Relaxed structures: CoNi4Si10

Hydrostatic pressure was applied to CoNi4Si10. The atoms and the lattice relaxed at each pressure.

CoNi4Si10 (I4/m), relaxed in PBEsol (GPAW):
{"group": "I4/m", "cell": {"a": 8.469, "c": 5.401}, "sites": [["Co", "2b", 0, 0, 0.5], ["Ni", "8h", 0.0995, 0.6991, 0], ["Si", "4d", 0, 0.5, 0.25], ["Si", "16i", 0.1, 0.1984, 0.2511]]}

CoNi4Si10 (I4/m), relaxed in LDA (VASP):
{"group": "I4/m", "cell": {"a": 8.407, "c": 5.36}, "sites": [["Co", "2b", 0, 0, 0.5], ["Ni", "8h", 0.0995, 0.6991, 0], ["Si", "4d", 0, 0.5, 0.25], ["Si", "16i", 0.1, 0.1983, 0.2511]]}

CoNi4Si10 (I4/m), at 2.5 GPa, relaxed in r2SCAN (VASP):
{"group": "I4/m", "cell": {"a": 8.417, "c": 5.33}, "sites": [["Co", "2b", 0, 0, 0.5], ["Ni", "8h", 0.0996, 0.699, 0], ["Si", "4d", 0, 0.5, 0.25], ["Si", "16i", 0.0999, 0.1984, 0.2509]]}

CoNi4Si10 (I4/m), at 2.5 GPa, relaxed in PBEsol (GPAW):
{"group": "I4/m", "cell": {"a": 8.431, "c": 5.371}, "sites": [["Co", "2b", 0, 0, 0.5], ["Ni", "8h", 0.0995, 0.6991, 0], ["Si", "4d", 0, 0.5, 0.25], ["Si", "16i", 0.1, 0.1984, 0.251]]}

CoNi4Si10 (I4/m), at 2.5 GPa, relaxed in LDA (VASP):
{"group": "I4/m", "cell": {"a": 8.371, "c": 5.331}, "sites": [["Co", "2b", 0, 0, 0.5], ["Ni", "8h", 0.0995, 0.6991, 0], ["Si", "4d", 0, 0.5, 0.25], ["Si", "16i", 0.1, 0.1984, 0.2511]]}

CoNi4Si10 (I4/m), at 5 GPa, relaxed in r2SCAN (VASP):
{"group": "I4/m", "cell": {"a": 8.383, "c": 5.304}, "sites": [["Co", "2b", 0, 0, 0.5], ["Ni", "8h", 0.0996, 0.699, 0], ["Si", "4d", 0, 0.5, 0.25], ["Si", "16i", 0.0999, 0.1984, 0.2509]]}

CoNi4Si10 (I4/m), at 5 GPa, relaxed in PBEsol (GPAW):
{"group": "I4/m", "cell": {"a": 8.396, "c": 5.34}, "sites": [["Co", "2b", 0, 0, 0.5], ["Ni", "8h", 0.0996, 0.6991, 0], ["Si", "4d", 0, 0.5, 0.25], ["Si", "16i", 0.1, 0.1984, 0.2509]]}

CoNi4Si10 (I4/m), at 5 GPa, relaxed in LDA (VASP):
{"group": "I4/m", "cell": {"a": 8.337, "c": 5.302}, "sites": [["Co", "2b", 0, 0, 0.5], ["Ni", "8h", 0.0995, 0.6991, 0], ["Si", "4d", 0, 0.5, 0.25], ["Si", "16i", 0.1, 0.1984, 0.251]]}

CoNi4Si10 (I4/m), at 10 GPa, relaxed in r2SCAN (VASP):
{"group": "I4/m", "cell": {"a": 8.319, "c": 5.26}, "sites": [["Co", "2b", 0, 0, 0.5], ["Ni", "8h", 0.0997, 0.699, 0], ["Si", "4d", 0, 0.5, 0.25], ["Si", "16i", 0.0999, 0.1984, 0.2508]]}

CoNi4Si10 (I4/m), at 10 GPa, relaxed in PBEsol (GPAW):
{"group": "I4/m", "cell": {"a": 8.334, "c": 5.284}, "sites": [["Co", "2b", 0, 0, 0.5], ["Ni", "8h", 0.0996, 0.699, 0], ["Si", "4d", 0, 0.5, 0.25], ["Si", "16i", 0.1, 0.1985, 0.2508]]}

CoNi4Si10 (I4/m), at 10 GPa, relaxed in LDA (VASP):
{"group": "I4/m", "cell": {"a": 8.277, "c": 5.251}, "sites": [["Co", "2b", 0, 0, 0.5], ["Ni", "8h", 0.0996, 0.699, 0], ["Si", "4d", 0, 0.5, 0.25], ["Si", "16i", 0.1, 0.1984, 0.2509]]}
